Pr2Mn3CoGe4 (P-4m2)

The starting structure is Materials Project mp-1220027.

VASP relaxed the atoms and the lattice in PBE, with PBE PAW potentials (Mn_pv, Co, Ge_d, Pr_3), a 520 eV cutoff, Gaussian smearing of 0.1 eV and 7×7×1 k-points along the computed cell's own vectors. The spins are collinear and spin–orbit coupling is left out, so no moment has an orbital part. An atom's moment is the part within a sphere round it, so the atoms' moments needn't add up to the cell's. In a test, such moments on V to Ni lay typically 0.2 to 0.4 μB from measured ordered moments. In a test, a search of spin orders like the one below ended with antiparallel spins for three in four known antiferromagnets, and with parallel ones for seven in eight ferromagnets.

Computing times, on virtual CPUs of a shared Intel Xeon server
Method | k-points | Work | Runs | Total CPU time
PBE (VASP) | 7×7×1 | 1 cell of 20 atoms, relaxed | 7 | 4 h
A total includes any relaxation, mostly from another method's geometry, and further runs for band edges, spin states, other properties or references, whose cells and meshes can differ.

The 4f electrons of Pr are frozen in the core, as in Pr³⁺, so no computed moment includes theirs. By Hund's rules the free ion has 3.2 μB, from spin and orbit together, and a crystal's field can lower that. The PBE formation energy is against the pure elements, each relaxed by the same method, and has no fitted corrections. In a test on known compounds, such values lay typically 0.05 eV per atom from measured enthalpies, and over 0.18 in one case of ten. It doesn't show whether the crystal is stable against other compounds.

The crystal is tetragonal (P-4m2). Its 20-atom cell in JSON:
{"lattice_angstrom": [[4.0331, 0.0, 0.0], [0.0, 4.0331, 0.0], [0.0, 0.0, 21.7567]], "species": ["Mn", "Mn", "Mn", "Mn", "Mn", "Mn", "Co", "Co", "Ge", "Ge", "Ge", "Ge", "Ge", "Ge", "Ge", "Ge", "Pr", "Pr", "Pr", "Pr"], "fractional": [[0.0, 0.0, 0.25], [0.0, 0.0, 0.0], [0.5, 0.5, 0.25], [0.0, 0.0, 0.75], [0.0, 0.0, 0.5], [0.5, 0.5, 0.75], [0.5, 0.5, 0.0], [0.5, 0.5, 0.5], [0.0, 0.5, 0.4388], [0.5, 0.0, 0.1866], [0.5, 0.0, 0.0612], [0.0, 0.5, 0.3134], [0.0, 0.5, 0.9388], [0.5, 0.0, 0.6866], [0.5, 0.0, 0.5612], [0.0, 0.5, 0.8134], [0.5, 0.0, 0.3767], [0.0, 0.5, 0.1233], [0.5, 0.0, 0.8767], [0.0, 0.5, 0.6233]]}

Spin moments in μB, without the 4f electrons of Pr, in the same order of atoms:
PBE: 2.05 2.67 2.32 −2.05 −2.67 −2.32 −0.26 0.26 0.05 −0.09 −0.06 −0.10 −0.05 0.09 0.06 0.10 −0.04 −0.04 0.04 0.04

Property | Method and value
Net spin moment of the 20-atom cell, without the 4f electrons of Pr | PBE gives 0.00 μB
Formation energy | PBE gives −0.475 eV/atom
Volume | PBE gives 17.69 Å³ per atom

In PBE the state given has antiparallel spins that cancel, and no gap or one of under 0.1 eV. Its spins started with sizes of 4 μB on Mn. The cell was doubled to hold this order. The crystal was first relaxed from a start with parallel spins, and two other patterns of signs were then tried at that geometry. The lower lay 10 meV per atom of Mn below the first state, so it was relaxed in its turn and is the one given. The first had antiparallel spins that don't cancel, with a net moment of 12.55 μB for this cell. So small a difference leaves the true order open. The relaxation kept the symmetry of the atoms and their starting spins. Any distortions of under 0.02 Å were then averaged out.